Computed properties of NbFeMnGa (F-43m)

NbFeMnGa was modelled from NbFeCoGa (F-43m) by replacing Co by Mn.

Method
Structure relaxed by r2SCAN in our DFT code. Relaxed separately: the hybrid HSE06 (our DFT code), PBEsol (our DFT code) and the machine-learned potential MACE-MPA-0.

Computing times, on virtual CPUs of a shared AMD EPYC server
Method | k-points | One run
r2SCAN (our DFT code) | 10×10×10 | 42 s on 1 CPU
PBEsol (our DFT code) | 10×10×10 | 30 s on 1 CPU
r2SCAN+SOC (VASP) | 10×10×10 | not given
MS2 (VASP) | 10×10×10 | not given
HSE06 (our DFT code) | 8×8×8 | 43 s on 6 CPUs
HSE12s (our DFT code) | 8×8×8 | 47 s on 6 CPUs
RPA@PBEsol (VASP) | n/a | not given
MACE-MPA-0 | n/a | under 1 s on 1 CPU
PBEsol+DMFT (w2dynamics) | 18×18×18 | not given
One run is the wall time to compute the 4-atom cell from scratch, at fixed geometry with those k-points, plus any analysis of its bands, orbitals and charges, which differs between methods. The RPA's time for a cell covers about twenty starts of its program, on the primitive cell and several k-meshes, which count as one run. DMFT's k-points and times are for primitive cells, which can have fewer atoms, and one run covers its bands and all the iterations of its loop.

r2SCAN tends to overstate a metal's moments. The formation energy's elemental references include antiferromagnetic fcc Mn. The Fermi velocity is from interpolated bands, which at times puts it 10 to 20% too low. HSE06 tends to make a metal's bands too wide and its moments too large, so a GGA is often nearer to measurement. The density of states is a broadened average over interpolated bands, and can be 20% or more from the value at the Fermi level itself. The spins were started parallel, and another order may lie lower.

Structure
The crystal is cubic (F-43m). Its primitive cell in JSON:
{"lattice_angstrom": [[0.0, 3.0612, 3.0612], [3.0612, 0.0, 3.0612], [3.0612, 3.0612, 0.0]], "species": ["Fe", "Mn", "Ga", "Nb"], "fractional": [[0.75, 0.75, 0.75], [0.25, 0.25, 0.25], [0.5, 0.5, 0.5], [0.0, 0.0, 0.0]]}

Stability
At 0 K, r2SCAN finds no imaginary vibration at the zone centre. The RPA's numerical error is about 5 meV per atom in a crystal with a clear gap and 15 in one without (40 in a magnetic metal), or at times three times that, so it doesn't resolve smaller differences. Its formation energies count from magnetic elements whose own energies can be 0.1 to 0.2 eV per atom off. In RPA@PBEsol (VASP), at the r2SCAN geometry and so with some strain energy, this crystal's formation energy from the elements is −0.181 eV/atom.

Properties
Property | r2SCAN | HSE06 | PBEsol | MACE-MPA-0
Formation energy (eV/atom) | −0.150 | −0.094 | −0.239 | −0.223
Spin moment per atom (μB) | 1.26 | 1.37 | 0.23 | n/a
Volume per atom (Å³) | 14.34 | 15.03 | 12.70 | 13.69
Bulk modulus (GPa) | n/a | 122 | 225 | 181
Density of states at E_F (states/eV per atom) | 0.41 | 0.33 | 0.97 | n/a
Shear modulus (GPa) | n/a | 54 | 105 | 94
Debye temperature from elasticity (K) | n/a | 359 | 488 | 467
Highest phonon at Γ (cm⁻¹) | 239 | n/a | 255 | 232
Mean Fermi velocity (10⁵ m/s) | 3.1 | n/a | 1.8 | n/a

It has no band gap in r2SCAN, and the states at the Fermi level are mainly Fe d and Nb d. It has none in HSE06 or HSE12s either. Dynamical mean-field theory (PBEsol+DMFT in w2dynamics; U = 6.6 eV and J = 0.82 eV on Fe d; U = 6 eV and J = 0.76 eV on Mn d; U = 3 eV and J = 0.48 eV on Nb d) describes the paramagnet at 600 K. Such results depend on U and J. The paramagnet is a metal whose quasiparticles are damped, so its mass enhancement is rough. It has a mass enhancement of 2.3 and unscreened d moments of up to 1.6 μB.